Relaxed structures: Mg2Cd2S3Se

One point defect at a time was put into strained Mg2Cd2S3Se: Se vacancy; O interstitial. The perfect cell has 32 atoms. Its lattice was held, and the atoms relaxed.

A neutral Se vacancy in Mg2Cd2S3Se (Cmmm), under -1% of biaxial strain in the (010) plane ({001} on the underlying tetragonal axes), 32-atom cell, relaxed in PBE (Quantum ESPRESSO):
31
Lattice="0 -7.6226 0 7.6191 -3.8113 -5.5009 7.6191 3.8113 5.5009" pbc="T T T"
Cd 7.594 -7.632 -3.994
S 5.756 -9.474 -3.032
S 9.467 -9.482 -3.02
S 5.745 -5.742 -3.031
S 9.465 -5.751 -2.943
Cd 11.41 -7.653 -2.752
Cd 3.866 -3.78 -2.79
Cd 7.582 -3.778 -2.809
Cd 11.356 -3.796 -2.762
Cd 3.851 -7.633 -2.718
Mg 9.377 -5.873 -0.3
S 11.265 -7.623 -0.051
S 7.615 -7.632 -0.019
Mg 2.077 -5.898 -0.015
Mg 13.158 -5.894 -0.04
Se 3.955 -3.817 -0.017
Se 7.621 -3.814 -0.006
Se 11.284 -3.815 -0.023
Mg 2.081 -1.729 -0.014
Mg 13.156 -1.729 -0.029
S 3.972 0.001 0
Mg 5.844 -1.767 0.24
Mg 5.863 -5.87 0.299
Mg 9.388 -1.753 0.291
Cd 7.661 -3.845 2.799
S 5.735 -1.884 2.888
S 9.519 -1.869 2.909
S 5.748 1.846 2.909
S 9.523 1.857 2.978
Cd 7.65 0.011 3.941
S 7.62 -3.811 5.46

A neutral O interstitial in Mg2Cd2S3Se (Cmmm), under -1% of biaxial strain in the (010) plane ({001} on the underlying tetragonal axes), 32-atom cell, relaxed in PBE (Quantum ESPRESSO):
33
Lattice="0 -7.6226 0 7.6191 -3.8113 -5.5009 7.6191 3.8113 5.5009" pbc="T T T"
S 5.657 -2.423 -3.189
S 9.387 -9.427 -2.751
Cd 11.386 -7.615 -2.764
S 5.657 -5.793 -2.761
S 9.507 -5.654 -2.778
Cd 7.682 -3.887 -2.779
Cd 3.722 -7.523 -2.65
Cd 7.592 -7.523 -2.65
Cd 11.372 -3.741 -2.74
O 5.657 -8.886 -2.009
Mg 13.276 -5.704 -0.239
S 11.363 -7.601 -0.109
Mg 1.818 -5.708 0.036
Mg 5.657 -5.701 -0.016
Mg 9.495 -5.708 0.036
Se 11.373 -3.764 0.019
Se 15.178 -3.764 0.019
Se 3.77 -3.713 -0.016
Se 7.544 -3.713 -0.016
Mg 1.857 -1.772 -0.029
Mg 9.456 -1.772 -0.029
Mg 13.276 -1.787 -0.006
Mg 5.657 -1.695 0.015
S 3.701 -7.486 0.086
S 7.612 -7.486 0.086
S 5.657 -5.693 2.738
S 9.545 -5.616 2.75
Cd 7.546 -3.803 2.737
S 5.657 -1.856 2.687
S 9.425 -1.842 2.723
Cd 11.25 -0.075 2.722
Cd 7.561 0.07 2.761
S 7.569 -3.79 5.392
